MgHg2Cd3S3Te3 (P31m)

MgHg2Cd3S3Te3 was modelled from MgCdSTe (Cm; itself made from CdTe by substitution) by replacing 66.7% of the Mg by Hg in an ordered pattern.

We optimised the atoms and lattice with plane-wave r2SCAN in our DFT code, keeping the symmetry. For comparison we relaxed it with the hybrid HSE06 (our DFT code) and PBEsol (VASP).

Computing times, on virtual CPUs of a shared AMD EPYC server
Method | k-points | One run
r2SCAN (our DFT code) | 3×4×4 | 67 s on 1 CPU
r2SCAN (VASP) | 3×4×4 | not given
PBEsol (VASP) | 3×4×4 | not given
HSE06 (our DFT code) | 2×2×2 | 52 s on 1 CPU
One run is the wall time to compute the 12-atom cell from scratch, at fixed geometry with those k-points, plus any analysis of its bands, orbitals and charges, which differs between methods. Semilocal runs correct the energies, forces and stresses of HSE06 (our DFT code) for a coarse k-mesh, and a single run's time leaves them out.

Spin-orbit coupling is left out of the properties listed below, though the crystal holds Hg and Te. The formation energy's elemental references include the S8 molecule. The HSE06 k-mesh is coarse, which can put its gap about 0.1 eV off.

data_MgHg2Cd3S3Te3
_symmetry_space_group_name_H-M 'P31m'
_symmetry_Int_Tables_number 157
_cell_length_a 7.583
_cell_length_b 7.583
_cell_length_c 7.193
_cell_angle_alpha 90
_cell_angle_beta 90
_cell_angle_gamma 120
loop_
_atom_site_label
_atom_site_fract_x
_atom_site_fract_y
_atom_site_fract_z
Hg1 0.3333 0.6667 0.0197
Mg1 0 0 0.0401
S1 0.3333 0.6667 0.3801
S2 0 0 0.3759
Cd1 0 0.3346 0.4747
Te1 0 0.3226 0.8701

Band gap (eV): r2SCAN gives 0.40, HSE06 gives 0.81, PBEsol gives 0.00
Formation energy (eV/atom): r2SCAN gives −0.599, HSE06 gives −0.607, PBEsol gives −0.440
Volume per atom (Å³): r2SCAN gives 29.85, HSE06 gives 29.87, PBEsol gives 29.17
Bulk modulus (GPa): PBEsol gives 47
Harmonic-mean electron mass (m_e): r2SCAN gives 0.103, HSE06 gives 0.130
Harmonic-mean hole mass (m_e): r2SCAN gives 0.22, HSE06 gives 0.26

In r2SCAN the gap is direct in this ordered cell; the valence edge is mainly Te p.

At 0 K, r2SCAN finds no imaginary vibration at the zone centre.